Relaxed structures: KH3F4

A uniaxial stress strained KH3F4 along [1-100]. Positive strain is tensile. The atoms and the rest of the lattice relaxed, so that the only stress is the imposed one.

KH3F4 (R-3c), relaxed in PBE (GPAW):
{"group": "R-3c", "cell": {"a": 7.439, "c": 12.983}, "sites": [["F", "6a", 0, 0, 0.25], ["F", "18e", 0, 0.3239, 0.75], ["H", "18e", 0, 0.1893, 0.75], ["K", "6b", 0, 0, 0]]}

KH3F4 (R-3c), +1.5% uniaxial strain along [1-100], relaxed in PBE (GPAW):
{"group": "C2/c", "cell": {"a": 9.6, "b": 7.411, "c": 6.103, "beta": 107.38}, "sites": [["F", "4e", 0, 0.0747, 0.25], ["F", "4e", 0, 0.2506, 0.75], ["F", "8f", 0.1607, 0.4104, 0.0722], ["H", "4e", 0, 0.0604, 0.75], ["H", "8f", 0.094, 0.3441, 0.9391], ["K", "4d", 0.25, 0.25, 0.5]]}

KH3F4 (R-3c), +3% uniaxial strain along [1-100], relaxed in PBE (GPAW):
{"group": "C2/c", "cell": {"a": 9.522, "b": 7.395, "c": 6.105, "beta": 105.84}, "sites": [["F", "4e", 0, 0.0748, 0.25], ["F", "4e", 0, 0.2512, 0.75], ["F", "8f", 0.1593, 0.4089, 0.0703], ["H", "4e", 0, 0.0605, 0.75], ["H", "8f", 0.0934, 0.3437, 0.9387], ["K", "4d", 0.25, 0.25, 0.5]]}

KH3F4 (R-3c), +4.5% uniaxial strain along [1-100], relaxed in PBE (GPAW):
{"group": "C2/c", "cell": {"a": 9.462, "b": 7.381, "c": 6.116, "beta": 104.44}, "sites": [["F", "4e", 0, 0.0749, 0.25], ["F", "4e", 0, 0.2518, 0.75], ["F", "8f", 0.1582, 0.4077, 0.0682], ["H", "4e", 0, 0.0606, 0.75], ["H", "8f", 0.093, 0.3434, 0.9381], ["K", "4d", 0.25, 0.25, 0.5]]}

KH3F4 (R-3c), +4.5% uniaxial strain along [1-100], other dimensions held, relaxed in PBE (GPAW):
{"group": "C2/c", "cell": {"a": 9.73, "b": 7.442, "c": 6.228, "beta": 106.39}, "sites": [["F", "4e", 0, 0.0732, 0.25], ["F", "4e", 0, 0.2514, 0.75], ["F", "8f", 0.1581, 0.4076, 0.067], ["H", "4e", 0, 0.0614, 0.75], ["H", "8f", 0.0929, 0.3432, 0.9372], ["K", "4d", 0.25, 0.25, 0.5]]}
